Relaxed structures: Si3N4

In Si3N4, one Si atom in 12 was replaced by B, Al or Ga. All runs used one cell of 28 atoms, in which the atoms and the lattice relaxed.

B substituting for Si in Si3N4 (I-43d), 1 in 12, spin-polarized, relaxed in r2SCAN (VASP):
{"group": "P-4", "cell": {"a": 6.394, "c": 6.378}, "sites": [["B", "1d", 0.5, 0.5, 0.5], ["N", "4h", 0.0285, 0.7175, 0.4053], ["N", "4h", 0.0292, 0.7784, 0.8408], ["N", "4h", 0.2189, 0.4703, 0.0901], ["N", "4h", 0.2966, 0.4704, 0.6459], ["Si", "1a", 0, 0, 0], ["Si", "2g", 0, 0.5, 0.2468], ["Si", "4h", 0.134, 0.254, 0.6218], ["Si", "4h", 0.2541, 0.623, 0.8667]]}

Al substituting for Si in Si3N4 (I-43d), 1 in 12, spin-polarized, relaxed in r2SCAN (VASP):
{"group": "P-4", "cell": {"a": 6.464, "c": 6.495}, "sites": [["Al", "1d", 0.5, 0.5, 0.5], ["N", "4h", 0.0338, 0.7204, 0.4071], ["N", "4h", 0.0345, 0.7849, 0.8457], ["N", "4h", 0.219, 0.4689, 0.0972], ["N", "4h", 0.2674, 0.4685, 0.6643], ["Si", "1a", 0, 0, 0], ["Si", "2g", 0, 0.5, 0.2535], ["Si", "4h", 0.1202, 0.2517, 0.6283], ["Si", "4h", 0.2481, 0.6238, 0.8768]]}

Ga substituting for Si in Si3N4 (I-43d), 1 in 12, spin-polarized, relaxed in r2SCAN (VASP):
{"group": "P-4", "cell": {"a": 6.47, "c": 6.526}, "sites": [["Ga", "1d", 0.5, 0.5, 0.5], ["N", "4h", 0.035, 0.7205, 0.4079], ["N", "4h", 0.0354, 0.7861, 0.8463], ["N", "4h", 0.2191, 0.4694, 0.0985], ["N", "4h", 0.2622, 0.4677, 0.6689], ["Si", "1a", 0, 0, 0], ["Si", "2g", 0, 0.5, 0.2548], ["Si", "4h", 0.1176, 0.2508, 0.6293], ["Si", "4h", 0.2477, 0.6246, 0.8791]]}
